Magnetic moments of Sm2CrFe3 (P63/mmc)

The starting structure is that of Sc2Co3Si (P63/mmc), with Sc replaced by Sm, Si replaced by Cr, and Co replaced by Fe.

VASP relaxed the atoms and the lattice in PBE, with PBE PAW potentials (Cr_pv, Fe_pv, Sm_3), a 520 eV cutoff, Gaussian smearing of 0.1 eV and 6×6×3 k-points along the computed cell's own vectors. The spins are collinear and spin–orbit coupling is left out, so no moment has an orbital part. An atom's moment is the part within a sphere round it, so the atoms' moments needn't add up to the cell's. In a test, such moments on V to Ni lay typically 0.2 to 0.4 μB from measured ordered moments. In a test, a search of spin orders like the one below ended with antiparallel spins for three in four known antiferromagnets, and with parallel ones for seven in eight ferromagnets.

Computing times, on virtual CPUs of a shared Intel Xeon server
Method | k-points | Work | Runs | Total CPU time
PBE (VASP) | 6×6×3 | 1 cell of 12 atoms, relaxed | 7 | 19 h
A total includes any relaxation, mostly from another method's geometry, and further runs for band edges, spin states, other properties or references, whose cells and meshes can differ.

The 4f electrons of Sm are frozen in the core, as in Sm³⁺, so no computed moment includes theirs. By Hund's rules the free ion has 0.71 μB, from spin and orbit together, and a crystal's field can lower that. The PBE formation energy is against the pure elements, each relaxed by the same method, and has no fitted corrections. In a test on known compounds, such values lay typically 0.05 eV per atom from measured enthalpies, and over 0.18 in one case of ten.

Property | Method and value
Net spin moment of the 12-atom cell, without the 4f electrons of Sm | PBE gives 5.37 μB
Formation energy | PBE gives 0.134 eV/atom
Volume | PBE gives 16.83 Å³ per atom

In PBE the state given has antiparallel spins that don't cancel, and no gap or one of under 0.1 eV. Its spins started with sizes of 3 μB on Cr and 3 μB on Fe. The crystal was first relaxed from a start with parallel spins, and two other patterns of signs were then tried at that geometry. The first state is the one given. The nearest other had antiparallel spins that cancel, and lay 54 meV per atom of Cr or Fe above it. An order that wasn't tried may lie lower. The relaxation kept the symmetry of the atoms and their starting spins. Any distortions of under 0.02 Å were then averaged out.

As the formation energy is positive, the crystal is unstable against its elements in this method.

The crystal is hexagonal, P63/mmc (No. 194), with a = 5.332 Å, c = 8.201 Å. These and the sites are of the conventional cell, and the computed one has 12 atoms.

Element | Site | Position | Spin moment in PBE, without the 4f electrons of Sm (μB)
Cr | 2a | 0, 0, 0 | −2.03
Fe | 6h | 0.1635, 0.3270, 1/4 | 1.85
Sm | 4f | 2/3, 1/3, 0.0593 | −0.20